Relaxed structures: Hf4Se5S3

In Hf4Se5S3, every Hf atom was replaced by Ti, Zr or Sn. Each began in the structure of Hf4Se5S3, and the atoms and the lattice relaxed within its symmetry.

Hf4Se5S3 (Pm), relaxed in r2SCAN+D3(BJ) (our DFT code):
{"group": "Pm", "cell": {"a": 6.415, "b": 3.708, "c": 12.551, "beta": 99.32}, "sites": [["Hf", "1a", 0.0908, 0, 0.2381], ["Hf", "1a", 0.9198, 0, 0.747], ["Hf", "1b", 0.4142, 0.5, 0.7453], ["Hf", "1b", 0.5803, 0.5, 0.2352], ["S", "1a", 0.3836, 0, 0.1229], ["S", "1b", 0.1194, 0.5, 0.8583], ["S", "1b", 0.2877, 0.5, 0.3503], ["Se", "1a", 0.21, 0, 0.617], ["Se", "1a", 0.623, 0, 0.8725], ["Se", "1a", 0.7929, 0, 0.3634], ["Se", "1b", 0.7092, 0.5, 0.6188], ["Se", "1b", 0.8788, 0.5, 0.1099]]}

Hf4Se5S3 (Pm), relaxed in rVV10 (our DFT code):
{"group": "Pm", "cell": {"a": 6.485, "b": 3.749, "c": 12.522, "beta": 99.35}, "sites": [["Hf", "1a", 0.0913, 0, 0.2387], ["Hf", "1a", 0.9199, 0, 0.7477], ["Hf", "1b", 0.4139, 0.5, 0.7453], ["Hf", "1b", 0.5802, 0.5, 0.2346], ["S", "1a", 0.3834, 0, 0.121], ["S", "1b", 0.1196, 0.5, 0.8602], ["S", "1b", 0.2882, 0.5, 0.352], ["Se", "1a", 0.2094, 0, 0.6142], ["Se", "1a", 0.6232, 0, 0.8754], ["Se", "1a", 0.7932, 0, 0.3661], ["Se", "1b", 0.7088, 0.5, 0.6163], ["Se", "1b", 0.8788, 0.5, 0.1073]]}

Hf4Se5S3 (Pm), relaxed in vdW-DF2 (VASP):
{"group": "Pm", "cell": {"a": 6.623, "b": 3.829, "c": 12.974, "beta": 99.07}, "sites": [["Hf", "1a", 0.0922, 0, 0.2388], ["Hf", "1a", 0.9192, 0, 0.7474], ["Hf", "1b", 0.413, 0.5, 0.7451], ["Hf", "1b", 0.5807, 0.5, 0.235], ["S", "1a", 0.3867, 0, 0.1267], ["S", "1b", 0.1167, 0.5, 0.8546], ["S", "1b", 0.2862, 0.5, 0.3471], ["Se", "1a", 0.2112, 0, 0.6189], ["Se", "1a", 0.6205, 0, 0.8702], ["Se", "1a", 0.7922, 0, 0.3615], ["Se", "1b", 0.7101, 0.5, 0.6211], ["Se", "1b", 0.8811, 0.5, 0.1124]]}

Hf4Se5S3 (Pm), relaxed in r2SCAN+rVV10 (our DFT code):
{"group": "Pm", "cell": {"a": 6.416, "b": 3.708, "c": 12.557, "beta": 99.34}, "sites": [["Hf", "1a", 0.0908, 0, 0.238], ["Hf", "1a", 0.9199, 0, 0.7471], ["Hf", "1b", 0.4143, 0.5, 0.7454], ["Hf", "1b", 0.5803, 0.5, 0.2351], ["S", "1a", 0.3834, 0, 0.1227], ["S", "1b", 0.1196, 0.5, 0.8585], ["S", "1b", 0.2877, 0.5, 0.3503], ["Se", "1a", 0.21, 0, 0.617], ["Se", "1a", 0.6232, 0, 0.8726], ["Se", "1a", 0.7929, 0, 0.3634], ["Se", "1b", 0.7092, 0.5, 0.6188], ["Se", "1b", 0.8786, 0.5, 0.1098]]}

Hf4Se5S3 (Pm), relaxed in HSE06+D3(BJ) (our DFT code):
{"group": "Pm", "cell": {"a": 6.347, "b": 3.668, "c": 12.112, "beta": 99.61}, "sites": [["Hf", "1a", 0.0902, 0, 0.2387], ["Hf", "1a", 0.9205, 0, 0.7475], ["Hf", "1b", 0.4146, 0.5, 0.745], ["Hf", "1b", 0.5795, 0.5, 0.2345], ["S", "1a", 0.38, 0, 0.1172], ["S", "1b", 0.1226, 0.5, 0.8639], ["S", "1b", 0.29, 0.5, 0.3558], ["Se", "1a", 0.2084, 0, 0.6113], ["Se", "1a", 0.6251, 0, 0.8778], ["Se", "1a", 0.7931, 0, 0.3685], ["Se", "1b", 0.7085, 0.5, 0.6135], ["Se", "1b", 0.8775, 0.5, 0.1049]]}

Ti4Se5S3 (Pm), relaxed in r2SCAN+D3(BJ) (our DFT code):
{"group": "Pm", "cell": {"a": 6.023, "b": 3.481, "c": 12.257, "beta": 98.92}, "sites": [["S", "1a", 0.3841, 0, 0.1209], ["S", "1b", 0.119, 0.5, 0.8598], ["S", "1b", 0.2869, 0.5, 0.3494], ["Se", "1a", 0.2106, 0, 0.6176], ["Se", "1a", 0.6235, 0, 0.8737], ["Se", "1a", 0.7935, 0, 0.3622], ["Se", "1b", 0.7088, 0.5, 0.6197], ["Se", "1b", 0.8782, 0.5, 0.1085], ["Ti", "1a", 0.0933, 0, 0.237], ["Ti", "1a", 0.9213, 0, 0.749], ["Ti", "1b", 0.413, 0.5, 0.7477], ["Ti", "1b", 0.5777, 0.5, 0.2333]]}

Ti4Se5S3 (Pm), relaxed in rVV10 (our DFT code):
{"group": "Pm", "cell": {"a": 6.091, "b": 3.522, "c": 12.338, "beta": 98.81}, "sites": [["S", "1a", 0.3852, 0, 0.1201], ["S", "1b", 0.118, 0.5, 0.8604], ["S", "1b", 0.2867, 0.5, 0.3502], ["Se", "1a", 0.2103, 0, 0.6158], ["Se", "1a", 0.6226, 0, 0.8753], ["Se", "1a", 0.7939, 0, 0.3639], ["Se", "1b", 0.7082, 0.5, 0.6182], ["Se", "1b", 0.8788, 0.5, 0.1069], ["Ti", "1a", 0.0947, 0, 0.2378], ["Ti", "1a", 0.9216, 0, 0.7496], ["Ti", "1b", 0.4125, 0.5, 0.748], ["Ti", "1b", 0.5773, 0.5, 0.2326]]}

Ti4Se5S3 (Pm), relaxed in r2SCAN+rVV10 (our DFT code):
{"group": "Pm", "cell": {"a": 6.035, "b": 3.488, "c": 12.342, "beta": 98.88}, "sites": [["S", "1a", 0.3843, 0, 0.1216], ["S", "1b", 0.1187, 0.5, 0.859], ["S", "1b", 0.2865, 0.5, 0.3486], ["Se", "1a", 0.2107, 0, 0.6184], ["Se", "1a", 0.6233, 0, 0.873], ["Se", "1a", 0.7933, 0, 0.3614], ["Se", "1b", 0.7089, 0.5, 0.6205], ["Se", "1b", 0.8781, 0.5, 0.1092], ["Ti", "1a", 0.0934, 0, 0.2369], ["Ti", "1a", 0.9215, 0, 0.749], ["Ti", "1b", 0.4133, 0.5, 0.7477], ["Ti", "1b", 0.5779, 0.5, 0.2334]]}

Ti4Se5S3 (Pm), relaxed in HSE06+D3(BJ) (our DFT code):
{"group": "Pm", "cell": {"a": 5.926, "b": 3.429, "c": 11.81, "beta": 99.17}, "sites": [["S", "1a", 0.3799, 0, 0.1155], ["S", "1b", 0.1226, 0.5, 0.8652], ["S", "1b", 0.2873, 0.5, 0.3539], ["Se", "1a", 0.2103, 0, 0.613], ["Se", "1a", 0.6266, 0, 0.8788], ["Se", "1a", 0.7925, 0, 0.3662], ["Se", "1b", 0.7087, 0.5, 0.6155], ["Se", "1b", 0.8757, 0.5, 0.1039], ["Ti", "1a", 0.0916, 0, 0.2366], ["Ti", "1a", 0.9234, 0, 0.7493], ["Ti", "1b", 0.4149, 0.5, 0.7479], ["Ti", "1b", 0.5764, 0.5, 0.2329]]}

Zr4Se5S3 (Pm), relaxed in r2SCAN+D3(BJ) (our DFT code):
{"group": "Pm", "cell": {"a": 6.48, "b": 3.745, "c": 12.49, "beta": 99.51}, "sites": [["S", "1a", 0.3822, 0, 0.1212], ["S", "1b", 0.1206, 0.5, 0.8598], ["S", "1b", 0.288, 0.5, 0.3513], ["Se", "1a", 0.2098, 0, 0.6158], ["Se", "1a", 0.624, 0, 0.8739], ["Se", "1a", 0.7925, 0, 0.3642], ["Se", "1b", 0.7094, 0.5, 0.6178], ["Se", "1b", 0.8781, 0.5, 0.1086], ["Zr", "1a", 0.0905, 0, 0.2386], ["Zr", "1a", 0.9205, 0, 0.7479], ["Zr", "1b", 0.4146, 0.5, 0.7454], ["Zr", "1b", 0.5796, 0.5, 0.2342]]}

Zr4Se5S3 (Pm), relaxed in rVV10 (our DFT code):
{"group": "Pm", "cell": {"a": 6.538, "b": 3.78, "c": 12.491, "beta": 99.48}, "sites": [["S", "1a", 0.382, 0, 0.1197], ["S", "1b", 0.1208, 0.5, 0.8614], ["S", "1b", 0.2882, 0.5, 0.3528], ["Se", "1a", 0.2094, 0, 0.6132], ["Se", "1a", 0.6242, 0, 0.8765], ["Se", "1a", 0.7925, 0, 0.3666], ["Se", "1b", 0.7092, 0.5, 0.6155], ["Se", "1b", 0.8781, 0.5, 0.1063], ["Zr", "1a", 0.0908, 0, 0.2395], ["Zr", "1a", 0.9209, 0, 0.7486], ["Zr", "1b", 0.4145, 0.5, 0.7453], ["Zr", "1b", 0.5792, 0.5, 0.2334]]}

Zr4Se5S3 (Pm), relaxed in r2SCAN+rVV10 (our DFT code):
{"group": "Pm", "cell": {"a": 6.486, "b": 3.748, "c": 12.526, "beta": 99.49}, "sites": [["S", "1a", 0.3823, 0, 0.1214], ["S", "1b", 0.1206, 0.5, 0.8597], ["S", "1b", 0.2878, 0.5, 0.351], ["Se", "1a", 0.2099, 0, 0.6161], ["Se", "1a", 0.624, 0, 0.8738], ["Se", "1a", 0.7924, 0, 0.364], ["Se", "1b", 0.7096, 0.5, 0.6181], ["Se", "1b", 0.878, 0.5, 0.1087], ["Zr", "1a", 0.0904, 0, 0.2385], ["Zr", "1a", 0.9205, 0, 0.7479], ["Zr", "1b", 0.4147, 0.5, 0.7454], ["Zr", "1b", 0.5796, 0.5, 0.2341]]}

Zr4Se5S3 (Pm), relaxed in HSE06+D3(BJ) (our DFT code):
{"group": "Pm", "cell": {"a": 6.383, "b": 3.689, "c": 12.043, "beta": 99.76}, "sites": [["S", "1a", 0.3783, 0, 0.1155], ["S", "1b", 0.124, 0.5, 0.8656], ["S", "1b", 0.2902, 0.5, 0.3566], ["Se", "1a", 0.2082, 0, 0.6104], ["Se", "1a", 0.6261, 0, 0.8792], ["Se", "1a", 0.7922, 0, 0.369], ["Se", "1b", 0.7089, 0.5, 0.6129], ["Se", "1b", 0.8767, 0.5, 0.1036], ["Zr", "1a", 0.0899, 0, 0.2392], ["Zr", "1a", 0.9216, 0, 0.7485], ["Zr", "1b", 0.4153, 0.5, 0.7452], ["Zr", "1b", 0.5785, 0.5, 0.2333]]}

Sn4Se5S3 (Pm), relaxed in r2SCAN+D3(BJ) (our DFT code):
{"group": "Pm", "cell": {"a": 6.511, "b": 3.766, "c": 12.533, "beta": 99.61}, "sites": [["S", "1a", 0.3794, 0, 0.1205], ["S", "1b", 0.1226, 0.5, 0.8612], ["S", "1b", 0.2909, 0.5, 0.3532], ["Se", "1a", 0.2087, 0, 0.6157], ["Se", "1a", 0.6237, 0, 0.8737], ["Se", "1a", 0.7923, 0, 0.3649], ["Se", "1b", 0.7091, 0.5, 0.6171], ["Se", "1b", 0.8787, 0.5, 0.1088], ["Sn", "1a", 0.0895, 0, 0.2377], ["Sn", "1a", 0.9192, 0, 0.7455], ["Sn", "1b", 0.4146, 0.5, 0.7444], ["Sn", "1b", 0.5812, 0.5, 0.2358]]}

Sn4Se5S3 (Pm), relaxed in rVV10 (our DFT code):
{"group": "Pm", "cell": {"a": 6.678, "b": 3.865, "c": 12.239, "beta": 100.09}, "sites": [["S", "1a", 0.3751, 0, 0.1128], ["S", "1b", 0.1268, 0.5, 0.8692], ["S", "1b", 0.2924, 0.5, 0.3562], ["Se", "1a", 0.2073, 0, 0.6118], ["Se", "1a", 0.6264, 0, 0.8827], ["Se", "1a", 0.792, 0, 0.3688], ["Se", "1b", 0.7091, 0.5, 0.6135], ["Se", "1b", 0.8762, 0.5, 0.1001], ["Sn", "1a", 0.089, 0, 0.236], ["Sn", "1a", 0.9211, 0, 0.7486], ["Sn", "1b", 0.4153, 0.5, 0.7463], ["Sn", "1b", 0.5791, 0.5, 0.2328]]}

Sn4Se5S3 (Pm), relaxed in vdW-DF2 (VASP):
{"group": "Pm", "cell": {"a": 6.853, "b": 3.968, "c": 12.783, "beta": 99.91}, "sites": [["S", "1a", 0.3793, 0, 0.1177], ["S", "1b", 0.1231, 0.5, 0.8645], ["S", "1b", 0.2922, 0.5, 0.3517], ["Se", "1a", 0.2073, 0, 0.616], ["Se", "1a", 0.6239, 0, 0.8784], ["Se", "1a", 0.7939, 0, 0.3652], ["Se", "1b", 0.7077, 0.5, 0.6172], ["Se", "1b", 0.8782, 0.5, 0.1042], ["Sn", "1a", 0.0912, 0, 0.2351], ["Sn", "1a", 0.919, 0, 0.7477], ["Sn", "1b", 0.4131, 0.5, 0.7468], ["Sn", "1b", 0.5809, 0.5, 0.2341]]}

Sn4Se5S3 (Pm), relaxed in r2SCAN+rVV10 (our DFT code):
{"group": "Pm", "cell": {"a": 6.513, "b": 3.767, "c": 12.548, "beta": 99.6}, "sites": [["S", "1a", 0.3791, 0, 0.1204], ["S", "1b", 0.1229, 0.5, 0.8613], ["S", "1b", 0.2909, 0.5, 0.3533], ["Se", "1a", 0.2088, 0, 0.6157], ["Se", "1a", 0.6239, 0, 0.8738], ["Se", "1a", 0.7921, 0, 0.3649], ["Se", "1b", 0.7092, 0.5, 0.6171], ["Se", "1b", 0.8786, 0.5, 0.1088], ["Sn", "1a", 0.0893, 0, 0.2377], ["Sn", "1a", 0.9193, 0, 0.7455], ["Sn", "1b", 0.4147, 0.5, 0.7444], ["Sn", "1b", 0.581, 0.5, 0.2358]]}

Sn4Se5S3 (Pm), relaxed in HSE06+D3(BJ) (our DFT code):
{"group": "Pm", "cell": {"a": 6.442, "b": 3.725, "c": 12.039, "beta": 99.95}, "sites": [["S", "1a", 0.3762, 0, 0.1159], ["S", "1b", 0.1253, 0.5, 0.8658], ["S", "1b", 0.2929, 0.5, 0.3573], ["Se", "1a", 0.2071, 0, 0.6112], ["Se", "1a", 0.6252, 0, 0.8784], ["Se", "1a", 0.7923, 0, 0.3687], ["Se", "1b", 0.7084, 0.5, 0.6132], ["Se", "1b", 0.8778, 0.5, 0.1045], ["Sn", "1a", 0.0892, 0, 0.2384], ["Sn", "1a", 0.9199, 0, 0.7464], ["Sn", "1b", 0.4149, 0.5, 0.7443], ["Sn", "1b", 0.5804, 0.5, 0.2346]]}

Ti4Se5S3 (Pm), held on the lattice of Hf4Se5S3, relaxed in r2SCAN+D3(BJ) (our DFT code):
{"group": "Pm", "cell": {"a": 6.413, "b": 3.712, "c": 12.543, "beta": 99.36}, "sites": [["S", "1a", 0.3892, 0, 0.1297], ["S", "1b", 0.1168, 0.5, 0.8511], ["S", "1b", 0.2791, 0.5, 0.3381], ["Se", "1a", 0.2182, 0, 0.6289], ["Se", "1a", 0.6246, 0, 0.8652], ["Se", "1a", 0.7912, 0, 0.3508], ["Se", "1b", 0.7131, 0.5, 0.6305], ["Se", "1b", 0.8777, 0.5, 0.1169], ["Ti", "1a", 0.0969, 0, 0.2255], ["Ti", "1a", 0.9227, 0, 0.746], ["Ti", "1b", 0.4095, 0.5, 0.7537], ["Ti", "1b", 0.5708, 0.5, 0.2423]]}

Ti4Se5S3 (Pm), held on the lattice of Hf4Se5S3, relaxed in rVV10 (our DFT code):
{"group": "Pm", "cell": {"a": 6.482, "b": 3.754, "c": 12.519, "beta": 99.37}, "sites": [["S", "1a", 0.3906, 0, 0.1281], ["S", "1b", 0.116, 0.5, 0.8533], ["S", "1b", 0.2776, 0.5, 0.3402], ["Se", "1a", 0.2215, 0, 0.6264], ["Se", "1a", 0.6269, 0, 0.867], ["Se", "1a", 0.7911, 0, 0.3532], ["Se", "1b", 0.7151, 0.5, 0.6273], ["Se", "1b", 0.8778, 0.5, 0.1149], ["Ti", "1a", 0.1002, 0, 0.2216], ["Ti", "1a", 0.9219, 0, 0.7416], ["Ti", "1b", 0.4035, 0.5, 0.7584], ["Ti", "1b", 0.5678, 0.5, 0.2467]]}

Ti4Se5S3 (Pm), held on the lattice of Hf4Se5S3, relaxed in r2SCAN+rVV10 (our DFT code):
{"group": "Pm", "cell": {"a": 6.414, "b": 3.712, "c": 12.553, "beta": 99.35}, "sites": [["S", "1a", 0.3894, 0, 0.1297], ["S", "1b", 0.1166, 0.5, 0.851], ["S", "1b", 0.2795, 0.5, 0.3384], ["Se", "1a", 0.2177, 0, 0.6286], ["Se", "1a", 0.6242, 0, 0.8652], ["Se", "1a", 0.7916, 0, 0.3511], ["Se", "1b", 0.7128, 0.5, 0.6303], ["Se", "1b", 0.8778, 0.5, 0.117], ["Ti", "1a", 0.0972, 0, 0.2261], ["Ti", "1a", 0.9221, 0, 0.7463], ["Ti", "1b", 0.4094, 0.5, 0.7531], ["Ti", "1b", 0.5715, 0.5, 0.242]]}

Ti4Se5S3 (Pm), held on the lattice of Hf4Se5S3, relaxed in HSE06+D3(BJ) (our DFT code):
{"group": "Pm", "cell": {"a": 6.345, "b": 3.672, "c": 12.107, "beta": 99.64}, "sites": [["S", "1a", 0.3865, 0, 0.1262], ["S", "1b", 0.1174, 0.5, 0.8545], ["S", "1b", 0.2838, 0.5, 0.3427], ["Se", "1a", 0.2129, 0, 0.6236], ["Se", "1a", 0.623, 0, 0.8691], ["Se", "1a", 0.7927, 0, 0.356], ["Se", "1b", 0.7101, 0.5, 0.6259], ["Se", "1b", 0.8779, 0.5, 0.1133], ["Ti", "1a", 0.0948, 0, 0.2344], ["Ti", "1a", 0.9224, 0, 0.749], ["Ti", "1b", 0.4123, 0.5, 0.7493], ["Ti", "1b", 0.576, 0.5, 0.2346]]}
